Relaxed structures: BaNbO3

Hydrostatic pressure was applied to BaNbO3. The atoms and the lattice relaxed at each pressure.

BaNbO3 (Pm-3m), relaxed in LDA (VASP):
{"group": "Pm-3m", "cell": {"a": 4.071}, "sites": [["Ba", "1a", 0, 0, 0], ["Nb", "1b", 0.5, 0.5, 0.5], ["O", "3c", 0, 0.5, 0.5]]}

BaNbO3 (Pm-3m), at 5 GPa, relaxed in r2SCAN (VASP):
{"group": "Pm-3m", "cell": {"a": 4.064}, "sites": [["Ba", "1a", 0, 0, 0], ["Nb", "1b", 0.5, 0.5, 0.5], ["O", "3c", 0, 0.5, 0.5]]}

BaNbO3 (Pm-3m), at 5 GPa, relaxed in PBEsol (Quantum ESPRESSO):
{"group": "Pm-3m", "cell": {"a": 4.045}, "sites": [["Ba", "1a", 0, 0, 0], ["Nb", "1b", 0.5, 0.5, 0.5], ["O", "3c", 0, 0.5, 0.5]]}

BaNbO3 (Pm-3m), at 5 GPa, relaxed in rMS-RPBEl (VASP):
{"group": "Pm-3m", "cell": {"a": 4.081}, "sites": [["Ba", "1a", 0, 0, 0], ["Nb", "1b", 0.5, 0.5, 0.5], ["O", "3c", 0, 0.5, 0.5]]}

BaNbO3 (Pm-3m), at 5 GPa, relaxed in WC (SIESTA):
{"group": "Pm-3m", "cell": {"a": 4.052}, "sites": [["Ba", "1a", 0, 0, 0], ["Nb", "1b", 0.5, 0.5, 0.5], ["O", "3c", 0, 0.5, 0.5]]}

BaNbO3 (Pm-3m), at 10 GPa, relaxed in r2SCAN (VASP):
{"group": "Pm-3m", "cell": {"a": 4.033}, "sites": [["Ba", "1a", 0, 0, 0], ["Nb", "1b", 0.5, 0.5, 0.5], ["O", "3c", 0, 0.5, 0.5]]}

BaNbO3 (Pm-3m), at 10 GPa, relaxed in PBEsol (Quantum ESPRESSO):
{"group": "Pm-3m", "cell": {"a": 4.014}, "sites": [["Ba", "1a", 0, 0, 0], ["Nb", "1b", 0.5, 0.5, 0.5], ["O", "3c", 0, 0.5, 0.5]]}

BaNbO3 (Pm-3m), at 10 GPa, relaxed in rMS-RPBEl (VASP):
{"group": "Pm-3m", "cell": {"a": 4.047}, "sites": [["Ba", "1a", 0, 0, 0], ["Nb", "1b", 0.5, 0.5, 0.5], ["O", "3c", 0, 0.5, 0.5]]}

BaNbO3 (Pm-3m), at 10 GPa, relaxed in WC (SIESTA):
{"group": "Pm-3m", "cell": {"a": 4.021}, "sites": [["Ba", "1a", 0, 0, 0], ["Nb", "1b", 0.5, 0.5, 0.5], ["O", "3c", 0, 0.5, 0.5]]}

BaNbO3 (Pm-3m), at 15 GPa, relaxed in r2SCAN (VASP):
{"group": "Pm-3m", "cell": {"a": 4.005}, "sites": [["Ba", "1a", 0, 0, 0], ["Nb", "1b", 0.5, 0.5, 0.5], ["O", "3c", 0, 0.5, 0.5]]}

BaNbO3 (Pm-3m), at 15 GPa, relaxed in PBEsol (Quantum ESPRESSO):
{"group": "Pm-3m", "cell": {"a": 3.986}, "sites": [["Ba", "1a", 0, 0, 0], ["Nb", "1b", 0.5, 0.5, 0.5], ["O", "3c", 0, 0.5, 0.5]]}

BaNbO3 (Pm-3m), at 15 GPa, relaxed in LDA (VASP):
{"group": "Pm-3m", "cell": {"a": 3.983}, "sites": [["Ba", "1a", 0, 0, 0], ["Nb", "1b", 0.5, 0.5, 0.5], ["O", "3c", 0, 0.5, 0.5]]}

BaNbO3 (Pm-3m), at 15 GPa, relaxed in rMS-RPBEl (VASP):
{"group": "Pm-3m", "cell": {"a": 4.017}, "sites": [["Ba", "1a", 0, 0, 0], ["Nb", "1b", 0.5, 0.5, 0.5], ["O", "3c", 0, 0.5, 0.5]]}

BaNbO3 (Pm-3m), at 15 GPa, relaxed in WC (SIESTA):
{"group": "Pm-3m", "cell": {"a": 3.993}, "sites": [["Ba", "1a", 0, 0, 0], ["Nb", "1b", 0.5, 0.5, 0.5], ["O", "3c", 0, 0.5, 0.5]]}
